Relaxed structures: InNiSb

One point defect at a time was put into InNiSb: Sb-on-Ni antisite; In vacancy; Sb vacancy. The perfect cell has 24 atoms. Its lattice was held, and the atoms relaxed.

InNiSb (F-43m), relaxed in SG4 (VASP):
{"group": "F-43m", "cell": {"a": 6.178}, "sites": [["In", "4d", 0.25, 0.25, 0.75], ["Ni", "4a", 0, 0, 0], ["Sb", "4c", 0.25, 0.25, 0.25]]}

InNiSb (F-43m), relaxed in r2SCAN+rVV10 (our DFT code):
{"group": "F-43m", "cell": {"a": 6.189}, "sites": [["In", "4d", 0.25, 0.25, 0.75], ["Ni", "4a", 0, 0, 0], ["Sb", "4c", 0.25, 0.25, 0.25]]}

A neutral Sb-on-Ni antisite in InNiSb (F-43m), 24-atom cell, relaxed in r2SCAN (our DFT code):
{"group": "F-43m", "cell": {"a": 12.435}, "sites": [["In", "16e", 0.1218, 0.1218, 0.6218], ["In", "16e", 0.1334, 0.1334, 0.1334], ["Ni", "4b", 0, 0, 0.5], ["Ni", "24g", 0.0026, 0.25, 0.75], ["Sb", "4a", 0, 0, 0], ["Sb", "16e", 0.1235, 0.1235, 0.3765], ["Sb", "16e", 0.1375, 0.1375, 0.8625]]}

A neutral Sb-on-Ni antisite in InNiSb (F-43m), 24-atom cell, relaxed in PBEsol (our DFT code):
{"group": "F-43m", "cell": {"a": 12.372}, "sites": [["In", "16e", 0.1215, 0.1215, 0.6215], ["In", "16e", 0.1334, 0.1334, 0.1334], ["Ni", "4b", 0, 0, 0.5], ["Ni", "24g", 0.0021, 0.25, 0.75], ["Sb", "4a", 0, 0, 0], ["Sb", "16e", 0.1236, 0.1236, 0.3764], ["Sb", "16e", 0.1377, 0.1377, 0.8623]]}

A neutral Sb-on-Ni antisite in InNiSb (F-43m), 24-atom cell, relaxed in SG4 (VASP):
{"group": "F-43m", "cell": {"a": 12.356}, "sites": [["In", "16e", 0.1215, 0.1215, 0.6215], ["In", "16e", 0.1332, 0.1332, 0.1332], ["Ni", "4b", 0, 0, 0.5], ["Ni", "24g", 0.0018, 0.25, 0.75], ["Sb", "4a", 0, 0, 0], ["Sb", "16e", 0.1236, 0.1236, 0.3764], ["Sb", "16e", 0.1377, 0.1377, 0.8623]]}

A neutral Sb-on-Ni antisite in InNiSb (F-43m), 24-atom cell, relaxed in r2SCAN+rVV10 (our DFT code):
{"group": "F-43m", "cell": {"a": 12.378}, "sites": [["In", "16e", 0.1217, 0.1217, 0.6217], ["In", "16e", 0.1333, 0.1333, 0.1333], ["Ni", "4b", 0, 0, 0.5], ["Ni", "24g", 0.0023, 0.25, 0.75], ["Sb", "4a", 0, 0, 0], ["Sb", "16e", 0.1236, 0.1236, 0.3764], ["Sb", "16e", 0.1375, 0.1375, 0.8625]]}

A neutral In vacancy in InNiSb (F-43m), 24-atom cell, relaxed in r2SCAN (our DFT code):
{"group": "F-43m", "cell": {"a": 12.435}, "sites": [["In", "4c", 0.25, 0.25, 0.25], ["In", "24f", 0, 0, 0.2495], ["Ni", "16e", 0.1221, 0.1221, 0.6221], ["Ni", "16e", 0.1265, 0.1265, 0.1265], ["Sb", "4a", 0, 0, 0], ["Sb", "4b", 0, 0, 0.5], ["Sb", "24g", 0.009, 0.25, 0.75]]}

A neutral In vacancy in InNiSb (F-43m), 24-atom cell, relaxed in PBEsol (our DFT code):
{"group": "F-43m", "cell": {"a": 12.372}, "sites": [["In", "4c", 0.25, 0.25, 0.25], ["In", "24f", 0, 0, 0.2493], ["Ni", "16e", 0.1222, 0.1222, 0.6222], ["Ni", "16e", 0.1265, 0.1265, 0.1265], ["Sb", "4a", 0, 0, 0], ["Sb", "4b", 0, 0, 0.5], ["Sb", "24g", 0.0096, 0.25, 0.75]]}

A neutral In vacancy in InNiSb (F-43m), 24-atom cell, relaxed in SG4 (VASP):
{"group": "F-43m", "cell": {"a": 12.356}, "sites": [["In", "4c", 0.25, 0.25, 0.25], ["In", "24f", 0, 0, 0.2495], ["Ni", "16e", 0.1226, 0.1226, 0.6226], ["Ni", "16e", 0.1264, 0.1264, 0.1264], ["Sb", "4a", 0, 0, 0], ["Sb", "4b", 0, 0, 0.5], ["Sb", "24g", 0.0096, 0.25, 0.75]]}

A neutral In vacancy in InNiSb (F-43m), 24-atom cell, relaxed in r2SCAN+rVV10 (our DFT code):
{"group": "F-43m", "cell": {"a": 12.378}, "sites": [["In", "4c", 0.25, 0.25, 0.25], ["In", "24f", 0, 0, 0.2496], ["Ni", "16e", 0.1223, 0.1223, 0.6223], ["Ni", "16e", 0.1264, 0.1264, 0.1264], ["Sb", "4a", 0, 0, 0], ["Sb", "4b", 0, 0, 0.5], ["Sb", "24g", 0.0093, 0.25, 0.75]]}

A neutral Sb vacancy in InNiSb (F-43m), 24-atom cell, relaxed in r2SCAN (our DFT code):
{"group": "F-43m", "cell": {"a": 12.435}, "sites": [["In", "4c", 0.25, 0.25, 0.25], ["In", "4d", 0.25, 0.25, 0.75], ["In", "24f", 0, 0, 0.231], ["Ni", "16e", 0.1234, 0.1234, 0.6234], ["Ni", "16e", 0.1311, 0.1311, 0.1311], ["Sb", "4b", 0, 0, 0.5], ["Sb", "24g", 0.0004, 0.25, 0.75]]}

A neutral Sb vacancy in InNiSb (F-43m), 24-atom cell, relaxed in PBEsol (our DFT code):
{"group": "F-43m", "cell": {"a": 12.372}, "sites": [["In", "4c", 0.25, 0.25, 0.25], ["In", "4d", 0.25, 0.25, 0.75], ["In", "24f", 0, 0, 0.2309], ["Ni", "16e", 0.1232, 0.1232, 0.6232], ["Ni", "16e", 0.1313, 0.1313, 0.1313], ["Sb", "4b", 0, 0, 0.5], ["Sb", "24g", 0.0006, 0.25, 0.75]]}

A neutral Sb vacancy in InNiSb (F-43m), 24-atom cell, relaxed in SG4 (VASP):
{"group": "F-43m", "cell": {"a": 12.356}, "sites": [["In", "4c", 0.25, 0.25, 0.25], ["In", "4d", 0.25, 0.25, 0.75], ["In", "24f", 0, 0, 0.2311], ["Ni", "16e", 0.1233, 0.1233, 0.6233], ["Ni", "16e", 0.1312, 0.1312, 0.1312], ["Sb", "4b", 0, 0, 0.5], ["Sb", "24g", 0.0005, 0.25, 0.75]]}

A neutral Sb vacancy in InNiSb (F-43m), 24-atom cell, relaxed in r2SCAN+rVV10 (our DFT code):
{"group": "F-43m", "cell": {"a": 12.378}, "sites": [["In", "4c", 0.25, 0.25, 0.25], ["In", "4d", 0.25, 0.25, 0.75], ["In", "24f", 0, 0, 0.2308], ["Ni", "16e", 0.1235, 0.1235, 0.6235], ["Ni", "16e", 0.131, 0.131, 0.131], ["Sb", "4b", 0, 0, 0.5], ["Sb", "24g", 0.0004, 0.25, 0.75]]}
